Relaxed structures: Cs2MgSnCl6

In Cs2MgSnCl6, every Mg atom was replaced by Zn or Sr. Each began in the structure of Cs2MgSnCl6, and the atoms and the lattice relaxed within its symmetry.

Cs2MgSnCl6 (Fm-3m), relaxed in PBEsol (GPAW):
{"group": "Fm-3m", "cell": {"a": 10.533}, "sites": [["Cl", "24e", 0, 0, 0.2369], ["Cs", "8c", 0.25, 0.25, 0.25], ["Mg", "4a", 0, 0, 0], ["Sn", "4b", 0, 0, 0.5]]}

Cs2MgSnCl6 (Fm-3m), relaxed in r2SCAN (VASP):
{"group": "Fm-3m", "cell": {"a": 10.625}, "sites": [["Cl", "24e", 0, 0, 0.236], ["Cs", "8c", 0.25, 0.25, 0.25], ["Mg", "4a", 0, 0, 0], ["Sn", "4b", 0, 0, 0.5]]}

Cs2ZnSnCl6 (Fm-3m), unstable to distortion according to a learned potential, relaxed in PBEsol (GPAW):
{"group": "Fm-3m", "cell": {"a": 10.427}, "sites": [["Cl", "24e", 0, 0, 0.2351], ["Cs", "8c", 0.25, 0.25, 0.25], ["Sn", "4b", 0, 0, 0.5], ["Zn", "4a", 0, 0, 0]]}

Cs2ZnSnCl6 (Fm-3m), unstable to distortion according to a learned potential, relaxed in r2SCAN (VASP):
{"group": "Fm-3m", "cell": {"a": 10.54}, "sites": [["Cl", "24e", 0, 0, 0.2348], ["Cs", "8c", 0.25, 0.25, 0.25], ["Sn", "4b", 0, 0, 0.5], ["Zn", "4a", 0, 0, 0]]}

Cs2SrSnCl6 (Fm-3m), unstable to distortion according to a learned potential, relaxed in PBEsol (GPAW):
{"group": "Fm-3m", "cell": {"a": 11.153}, "sites": [["Cl", "24e", 0, 0, 0.2516], ["Cs", "8c", 0.25, 0.25, 0.25], ["Sn", "4b", 0, 0, 0.5], ["Sr", "4a", 0, 0, 0]]}

Cs2SrSnCl6 (Fm-3m), unstable to distortion according to a learned potential, relaxed in r2SCAN (VASP):
{"group": "Fm-3m", "cell": {"a": 11.266}, "sites": [["Cl", "24e", 0, 0, 0.2516], ["Cs", "8c", 0.25, 0.25, 0.25], ["Sn", "4b", 0, 0, 0.5], ["Sr", "4a", 0, 0, 0]]}
